Computed properties of AlW3Mo4 (P2)

AlW3Mo4 was built from TaW3Mo4 (P2; itself made from Mo by substitution) by replacing Ta by Al.

VASP relaxed the cell in r2SCAN, with PBE PAW potentials (Al, Mo_sv, W_sv), a 450 eV cutoff, Gaussian smearing of 0.1 eV. That geometry also served for LDA+SOC (GPAW). A copy was also relaxed with the machine-learned potential SevenNet-0.

Computing times, on virtual CPUs of a shared Intel Xeon server
Method | k-points | One run
r2SCAN (VASP) | 15×5×8 | not given
LDA+SOC (GPAW) | 15×5×8 | 3.8 min on 8 CPUs
r2SCAN+rVV10 (VASP) | 15×5×8 | not given
SevenNet-0 | n/a | under 1 s on 1 CPU
One run is the wall time to compute the 8-atom cell from scratch, at fixed geometry with those k-points, plus any analysis of its bands, orbitals and charges, which differs between methods.

The density of states is a broadened average over interpolated bands, and can be 20% or more from the value at the Fermi level itself.

Method | Formation energy (eV/atom) | Volume per atom (Å³) | Bulk modulus (GPa) | Density of states at E_F (states/eV per atom)
r2SCAN | −0.019 | 15.66 | n/a | 0.51
LDA+SOC | n/a | n/a | n/a | 0.58
SevenNet-0 | −0.049 | 15.93 | 250 | n/a

It has no band gap in r2SCAN, and the states at the Fermi level are mainly Mo d and W d.

At 0 K, SevenNet-0 finds it unstable, with imaginary vibration in a supercell of 64 atoms (down to 36i cm⁻¹).

{"space_group": "P2 (No. 3)", "abc_angstrom": [2.732, 8.901, 5.239], "angles": [90, 100.57, 90], "sites": [["Mo", "2e", 0.2643, 0.0004, 0.2527], ["Mo", "1c", 0.5, 0.2494, 0], ["Mo", "1c", 0.5, 0.7508, 0], ["Al", "1b", 0, 0.2492, 0.5], ["W", "2e", 0.2614, 0.4996, 0.2518], ["W", "1b", 0, 0.7506, 0.5]]}